Relaxed structures: LaIr2GeP

Films of LaIr2GeP with (100) faces were cut to different thicknesses. Each has the bulk's composition, and bare surfaces. Indices refer to the conventional cell of the ordered crystal (P4/nmm). The in-plane lattice was held at the bulk's, and all atoms relaxed.

LaIr2GeP (P4/nmm), relaxed in r2SCAN+SOC:
{"group": "P4/nmm", "origin": 2, "cell": {"a": 4.176, "c": 10.12}, "sites": [["Ge", "2b", 0.25, 0.75, 0.5], ["Ir", "2a", 0.25, 0.75, 0], ["Ir", "2c", 0.25, 0.25, 0.3613], ["La", "2c", 0.25, 0.25, 0.7496], ["P", "2c", 0.25, 0.25, 0.1323]]}

The (100) surface of LaIr2GeP (P4/nmm), 4.1 Å film, relaxed in r2SCAN:
10
Lattice="4.1755 0 0 0 10.1207 0 0 0 15.0668" pbc="T T F"
P 2.088 9.035 6.396
La 2.088 2.402 6.481
Ge 0 5.226 6.466
Ir 2.088 6.7 6.75
Ir 0 9.911 6.664
Ir 0 3.421 8.317
Ir 2.088 0.209 8.402
Ge 2.088 4.895 8.601
La 0 7.719 8.585
P 0 1.085 8.671

The (100) surface of LaIr2GeP (P4/nmm), 4.1 Å film, relaxed in PBEsol:
10
Lattice="4.1335 0 0 0 10.1176 0 0 0 15.0668" pbc="T T F"
P 2.067 9.017 6.356
La 2.067 2.276 6.473
Ge 0 5.307 6.506
Ir 0 9.931 6.653
Ir 2.067 6.716 6.833
Ir 0 3.401 8.234
Ir 2.067 0.186 8.414
Ge 2.067 4.811 8.561
La 0 7.842 8.594
P 0 1.1 8.711

The (100) surface of LaIr2GeP (P4/nmm), 4.1 Å film, relaxed in r2SCAN+SOC:
10
Lattice="4.1762 0 0 0 10.1197 0 0 0 15.0668" pbc="T T F"
P 2.088 9.024 6.392
La 2.088 2.384 6.474
Ge 0 5.244 6.472
Ir 0 9.913 6.664
Ir 2.088 6.691 6.761
Ir 0 3.429 8.306
Ir 2.088 0.207 8.402
Ge 2.088 4.875 8.595
La 0 7.736 8.592
P 0 1.095 8.675

The (100) surface of LaIr2GeP (P4/nmm), 6.2 Å film, relaxed in r2SCAN:
15
Lattice="4.1755 0 0 0 10.1207 0 0 0 17.1335" pbc="T T F"
Ge 0 5.089 6.286
P 2.088 9.008 6.411
La 2.088 2.497 6.473
Ir 2.088 6.483 6.536
Ir 0 9.997 6.726
Ir 2.088 0.083 8.567
P 0 1.258 8.567
Ir 0 3.57 8.567
Ge 2.088 5.021 8.567
La 0 7.504 8.567
Ir 0 9.997 10.408
Ir 2.088 6.483 10.597
La 2.088 2.497 10.661
P 2.088 9.008 10.723
Ge 0 5.089 10.847

The (100) surface of LaIr2GeP (P4/nmm), 6.2 Å film, relaxed in PBEsol:
15
Lattice="4.1335 0 0 0 10.1176 0 0 0 17.1335" pbc="T T F"
Ge 0 5.091 6.314
P 2.067 8.969 6.432
La 2.067 2.479 6.521
Ir 2.067 6.505 6.545
Ir 0 9.995 6.731
Ir 2.067 0.08 8.567
P 0 1.266 8.567
Ir 0 3.577 8.567
Ge 2.067 5.032 8.567
La 0 7.523 8.567
Ir 0 9.995 10.403
La 2.067 2.479 10.612
Ir 2.067 6.505 10.589
P 2.067 8.969 10.701
Ge 0 5.091 10.82

The (100) surface of LaIr2GeP (P4/nmm), 6.2 Å film, relaxed in r2SCAN+SOC:
15
Lattice="4.1762 0 0 0 10.1197 0 0 0 17.1335" pbc="T T F"
Ge 0 5.087 6.296
P 2.088 8.997 6.423
La 2.088 2.491 6.48
Ir 2.088 6.478 6.518
Ir 0 9.992 6.734
Ir 2.088 0.081 8.567
P 0 1.276 8.567
Ir 0 3.588 8.567
Ge 2.088 5.031 8.567
La 0 7.505 8.567
Ir 0 9.992 10.4
Ir 2.088 6.478 10.616
La 2.088 2.491 10.653
P 2.088 8.997 10.711
Ge 0 5.087 10.837

The (100) surface of LaIr2GeP (P4/nmm), 8.3 Å film, relaxed in r2SCAN:
20
Lattice="4.1755 0 0 0 10.1207 0 0 0 19.2003" pbc="T T F"
Ge 0 5.214 6.253
Ir 2.088 6.621 6.387
La 2.088 2.41 6.516
P 2.088 9.083 6.458
Ir 0 10.043 6.788
Ir 0 3.733 8.407
Ge 2.088 5.146 8.477
La 0 7.539 8.516
Ir 2.088 0.037 8.645
P 0 1.351 8.614
P 2.088 8.77 10.587
Ir 0 10.084 10.555
La 2.088 2.582 10.684
Ge 0 4.975 10.723
Ir 2.088 6.388 10.793
Ir 2.088 0.078 12.413
P 0 1.037 12.743
La 0 7.71 12.684
Ir 0 3.499 12.813
Ge 2.088 4.907 12.947

The (100) surface of LaIr2GeP (P4/nmm), 8.3 Å film, relaxed in PBEsol:
20
Lattice="4.1335 0 0 0 10.1176 0 0 0 19.2003" pbc="T T F"
Ge 0 5.221 6.276
Ir 2.067 6.645 6.412
P 2.067 9.065 6.474
La 2.067 2.402 6.563
Ir 0 10.048 6.8
Ir 0 3.725 8.412
Ge 2.067 5.155 8.491
La 0 7.549 8.523
P 0 1.36 8.626
Ir 2.067 0.039 8.653
Ir 0 10.079 10.548
P 2.067 8.758 10.574
La 2.067 2.568 10.678
Ge 0 4.963 10.709
Ir 2.067 6.392 10.788
Ir 2.067 0.07 12.401
La 0 7.716 12.637
P 0 1.053 12.726
Ir 0 3.473 12.788
Ge 2.067 4.897 12.924

The (100) surface of LaIr2GeP (P4/nmm), 8.3 Å film, relaxed in r2SCAN+SOC:
20
Lattice="4.1762 0 0 0 10.1197 0 0 0 19.2003" pbc="T T F"
Ge 0 5.203 6.253
Ir 2.088 6.609 6.395
La 2.088 2.415 6.51
P 2.088 9.069 6.459
Ir 0 10.042 6.792
Ir 0 3.722 8.421
Ge 2.088 5.136 8.476
La 0 7.532 8.521
Ir 2.088 0.031 8.645
P 0 1.354 8.612
P 2.088 8.766 10.588
Ir 0 10.088 10.555
La 2.088 2.588 10.679
Ge 0 4.984 10.724
Ir 2.088 6.398 10.78
Ir 2.088 0.078 12.409
P 0 1.051 12.742
La 0 7.704 12.69
Ir 0 3.511 12.805
Ge 2.088 4.916 12.947
